Relaxed structures: Pb3Sn2S5

In Pb3Sn2S5, one S atom in 15 (site 2 of 3) was replaced by P, As or I. All runs used one cell of 30 atoms, in which the atoms and the lattice relaxed.

P substituting for S (site 2 of 3) in Pb3Sn2S5 (C2/m), 1 in 15, relaxed in PBE (VASP):
{"group": "C2/m", "cell": {"a": 13.904, "b": 12.568, "c": 10.274, "beta": 119.31}, "sites": [["P", "2a", 0, 0, 0], ["Pb", "2c", 0, 0, 0.5], ["Pb", "4h", 0, 0.3327, 0.5], ["Pb", "4i", 0.0986, 0.5, 0.8955], ["Pb", "8j", 0.0977, 0.1632, 0.9019], ["S", "4g", 0, 0.3326, 0], ["S", "4i", 0.1044, 0.5, 0.3981], ["S", "4i", 0.2033, 0, 0.7961], ["S", "8j", 0.1047, 0.1689, 0.405], ["S", "8j", 0.2061, 0.3388, 0.7956], ["Sn", "4i", 0.194, 0, 0.286], ["Sn", "8j", 0.1999, 0.3352, 0.303]]}

As substituting for S (site 2 of 3) in Pb3Sn2S5 (C2/m), 1 in 15, relaxed in PBE (VASP):
{"group": "C2/m", "cell": {"a": 13.935, "b": 12.601, "c": 10.286, "beta": 119.29}, "sites": [["As", "2a", 0, 0, 0], ["Pb", "2c", 0, 0, 0.5], ["Pb", "4h", 0, 0.3319, 0.5], ["Pb", "4i", 0.0986, 0.5, 0.8962], ["Pb", "8j", 0.0992, 0.1658, 0.9002], ["S", "4g", 0, 0.3332, 0], ["S", "4i", 0.1045, 0.5, 0.3977], ["S", "4i", 0.2036, 0, 0.796], ["S", "8j", 0.1046, 0.1692, 0.4056], ["S", "8j", 0.2059, 0.3394, 0.7943], ["Sn", "4i", 0.1982, 0, 0.2918], ["Sn", "8j", 0.1996, 0.3351, 0.3028]]}

I substituting for S (site 2 of 3) in Pb3Sn2S5 (C2/m), 1 in 15, relaxed in PBE (VASP):
{"group": "C2/m", "cell": {"a": 14.076, "b": 12.722, "c": 10.464, "beta": 119.5}, "sites": [["I", "2a", 0, 0, 0], ["Pb", "2c", 0, 0, 0.5], ["Pb", "4h", 0, 0.3356, 0.5], ["Pb", "4i", 0.1035, 0.5, 0.9091], ["Pb", "8j", 0.1059, 0.1783, 0.8824], ["S", "4g", 0, 0.335, 0], ["S", "4i", 0.0993, 0.5, 0.3972], ["S", "4i", 0.2018, 0, 0.7971], ["S", "8j", 0.105, 0.1671, 0.4036], ["S", "8j", 0.2067, 0.3347, 0.7945], ["Sn", "4i", 0.2146, 0, 0.3363], ["Sn", "8j", 0.1956, 0.327, 0.2948]]}
